Relaxed structures: Cr3Ge

In Cr3Ge, one Ge atom in 8 was replaced by Mg or Mn. All runs used one cell of 32 atoms, in which the atoms and the lattice relaxed.

Mg substituting for Ge in Cr3Ge (Pm-3n), 1 in 8, relaxed in r2SCAN (our DFT code):
{"group": "Im-3", "cell": {"a": 9.115}, "sites": [["Cr", "24g", 0, 0.1261, 0.2533], ["Cr", "24g", 0, 0.3742, 0.2494], ["Ge", "6b", 0, 0, 0.5], ["Ge", "8c", 0.25, 0.25, 0.25], ["Mg", "2a", 0, 0, 0]]}

Mg substituting for Ge in Cr3Ge (Pm-3n), 1 in 8, relaxed in PBEsol (our DFT code):
{"group": "Im-3", "cell": {"a": 9.078}, "sites": [["Cr", "24g", 0, 0.1261, 0.2532], ["Cr", "24g", 0, 0.3742, 0.2495], ["Ge", "6b", 0, 0, 0.5], ["Ge", "8c", 0.25, 0.25, 0.25], ["Mg", "2a", 0, 0, 0]]}

Mg substituting for Ge in Cr3Ge (Pm-3n), 1 in 8, relaxed in BEEF-vdW (VASP):
{"group": "Im-3", "cell": {"a": 9.189}, "sites": [["Cr", "24g", 0, 0.126, 0.2533], ["Cr", "24g", 0, 0.3743, 0.2494], ["Ge", "6b", 0, 0, 0.5], ["Ge", "8c", 0.25, 0.25, 0.25], ["Mg", "2a", 0, 0, 0]]}

Mg substituting for Ge in Cr3Ge (Pm-3n), 1 in 8, relaxed in LDA (VASP):
{"group": "Im-3", "cell": {"a": 9.007}, "sites": [["Cr", "24g", 0, 0.1259, 0.2527], ["Cr", "24g", 0, 0.3741, 0.2494], ["Ge", "6b", 0, 0, 0.5], ["Ge", "8c", 0.25, 0.25, 0.25], ["Mg", "2a", 0, 0, 0]]}

Mg substituting for Ge in Cr3Ge (Pm-3n), 1 in 8, relaxed in r2SCAN+rVV10 (our DFT code):
{"group": "Im-3", "cell": {"a": 9.093}, "sites": [["Cr", "24g", 0, 0.126, 0.2532], ["Cr", "24g", 0, 0.3743, 0.2494], ["Ge", "6b", 0, 0, 0.5], ["Ge", "8c", 0.25, 0.25, 0.25], ["Mg", "2a", 0, 0, 0]]}

Mn substituting for Ge in Cr3Ge (Pm-3n), 1 in 8, spin-polarized, relaxed in r2SCAN (our DFT code):
{"group": "Im-3", "cell": {"a": 9.092}, "sites": [["Cr", "24g", 0, 0.1245, 0.249], ["Cr", "24g", 0, 0.3746, 0.2489], ["Ge", "6b", 0, 0, 0.5], ["Ge", "8c", 0.25, 0.25, 0.25], ["Mn", "2a", 0, 0, 0]]}

Mn substituting for Ge in Cr3Ge (Pm-3n), 1 in 8, spin-polarized, relaxed in PBEsol (our DFT code):
{"group": "Im-3", "cell": {"a": 9.045}, "sites": [["Cr", "24g", 0, 0.1238, 0.247], ["Cr", "24g", 0, 0.3747, 0.2486], ["Ge", "6b", 0, 0, 0.5], ["Ge", "8c", 0.25, 0.25, 0.25], ["Mn", "2a", 0, 0, 0]]}

Mn substituting for Ge in Cr3Ge (Pm-3n), 1 in 8, spin-polarized, relaxed in BEEF-vdW (VASP):
{"group": "Im-3", "cell": {"a": 9.157}, "sites": [["Cr", "24g", 0, 0.1241, 0.2477], ["Cr", "24g", 0, 0.3747, 0.2487], ["Ge", "6b", 0, 0, 0.5], ["Ge", "8c", 0.25, 0.25, 0.25], ["Mn", "2a", 0, 0, 0]]}

Mn substituting for Ge in Cr3Ge (Pm-3n), 1 in 8, spin-polarized, relaxed in LDA (VASP) (doubtful):
{"group": "Im-3", "cell": {"a": 8.973}, "sites": [["Cr", "24g", 0, 0.123, 0.2461], ["Cr", "24g", 0, 0.3747, 0.2483], ["Ge", "6b", 0, 0, 0.5], ["Ge", "8c", 0.25, 0.25, 0.25], ["Mn", "2a", 0, 0, 0]]}

Mn substituting for Ge in Cr3Ge (Pm-3n), 1 in 8, spin-polarized, relaxed in r2SCAN+rVV10 (our DFT code):
{"group": "Im-3", "cell": {"a": 9.069}, "sites": [["Cr", "24g", 0, 0.1245, 0.2489], ["Cr", "24g", 0, 0.3746, 0.2489], ["Ge", "6b", 0, 0, 0.5], ["Ge", "8c", 0.25, 0.25, 0.25], ["Mn", "2a", 0, 0, 0]]}
